Relaxed structures: HfZrCoSi2

Films of HfZrCoSi2 with (100) faces were cut to different thicknesses. Each has the bulk's composition, and bare surfaces. The in-plane lattice was held at the bulk's, and all atoms relaxed.

The (100) surface of HfZrCoSi2 (I-4m2), 3.8 Å film, spin-polarized, relaxed in PBEsol:
10
Lattice="3.8067 0 0 0 11.1753 0 0 0 14.9033" pbc="T T F"
Hf 0 8.394 5.86
Si 1.903 10.194 6.034
Si 1.903 1.398 6.875
Zr 1.903 5.307 7.124
Co 0 2.644 7.394
Co 1.903 8.232 7.509
Zr 0 10.895 7.78
Si 0 6.986 8.028
Si 0 4.607 8.87
Hf 1.903 2.806 9.043

The (100) surface of HfZrCoSi2 (I-4m2), 5.7 Å film, spin-polarized, relaxed in PBEsol:
15
Lattice="3.8067 0 0 0 11.1753 0 0 0 16.8067" pbc="T T F"
Hf 0 8.27 6.094
Si 1.903 1.158 6.378
Si 1.903 9.971 6.635
Co 0 2.474 6.796
Zr 1.903 5.837 6.855
Hf 1.903 2.761 8.403
Si 0 4.576 8.403
Si 0 7.112 8.403
Co 1.903 8.453 8.403
Zr 0 11.08 8.403
Co 0 2.474 10.011
Zr 1.903 5.837 9.951
Si 1.903 9.971 10.171
Si 1.903 1.158 10.428
Hf 0 8.27 10.712

The (100) surface of HfZrCoSi2 (I-4m2), 7.6 Å film, spin-polarized, relaxed in PBEsol:
20
Lattice="3.8067 0 0 0 11.1753 0 0 0 18.71" pbc="T T F"
Si 1.903 0.951 6.192
Hf 0 8.195 6.246
Co 0 2.135 6.436
Si 1.903 9.858 6.781
Zr 1.903 5.916 7.011
Hf 1.903 2.93 7.95
Zr 0 0.131 8.284
Si 0 4.654 8.601
Si 0 7.085 8.617
Co 1.903 8.432 8.603
Si 1.903 1.497 10.093
Co 0 2.845 10.107
Si 1.903 10.242 10.109
Zr 1.903 5.719 10.426
Hf 0 8.518 10.76
Zr 0 0.328 11.699
Si 0 4.271 11.929
Co 1.903 7.723 12.274
Hf 1.903 2.607 12.464
Si 0 6.539 12.518
